IrPtCu2Al2 (Fmm2)

IrPtCu2Al2 was modelled from RuPtCu2Al2 (Fmm2; itself made from Al2Cu by substitution) by replacing Ru by Ir.

Our DFT code relaxed the cell in r2SCAN, with our DFT code's soft PAW datasets, plane waves to 500 eV, Gaussian smearing of 0.1 eV. A copy was also relaxed with the hybrid HSE06 (our DFT code), the hybrid HSEsol+SOC (our DFT code) and the machine-learned potential PET-OMAD-S.

Computing times, on virtual CPUs of a shared AMD EPYC server
Method | k-points | One run
r2SCAN (our DFT code) | 9×9×9 | 90 s on 1 CPU
r2SCAN (VASP) | 9×9×9 | not given
TM (VASP) | 9×9×9 | not given
rSCAN (VASP) | 9×9×9 | not given
HSE06 (our DFT code) | 7×7×7 | 74 s on 4 CPUs
HSEsol+SOC (our DFT code) | 7×7×7 | 3.4 min on 16 CPUs
PET-OMAD-S | n/a | under 1 s on 1 CPU
One run is the wall time to compute the 6-atom cell from scratch, at fixed geometry with those k-points, plus any analysis of its bands, orbitals and charges, which differs between methods.

A machine-learned potential finds that this structure, once disturbed, distorts and gains at least 361 meV per atom. HSE06 tends to make a metal's bands too wide and its moments too large, so a GGA is often nearer to measurement. HSEsol+SOC tends to make a metal's bands too wide and its moments too large, so a GGA is often nearer to measurement. HSEsol is HSE06's screened hybrid on PBEsol in place of PBE. The density of states is a broadened average over interpolated bands, and can be 20% or more from the value at the Fermi level itself. The k-mesh alone can make changes of about 3% in the density of states, so its trend here is hardly resolved.

The crystal is orthorhombic (Fmm2). Its primitive cell in extended XYZ format, in Å:
6
Lattice="0 4.5895 3.6209 2.5985 0 3.6209 2.5985 4.5895 0" pbc="T T T"
Al 2.598 7.887 3.624
Al 2.598 1.292 3.624
Cu 1.299 2.295 1.84
Cu 3.898 6.884 5.461
Ir 2.598 4.589 2.118
Pt 2.598 4.589 5.058

Method | Formation energy (eV/atom) | Volume per atom (Å³) | Density of states at E_F (states/eV per atom)
r2SCAN | −0.162 | 14.39 | 0.47
HSE06 | −0.201 | 14.50 | 0.36
HSEsol+SOC | n/a | 14.01 | 0.37
PET-OMAD-S | −0.151 | 14.11 | n/a

It has no band gap in r2SCAN. It has none in HSE06 or HSEsol+SOC either.

At 0 K, PET-OMAD-S finds it unstable, with imaginary vibration at the zone centre (down to 132i cm⁻¹).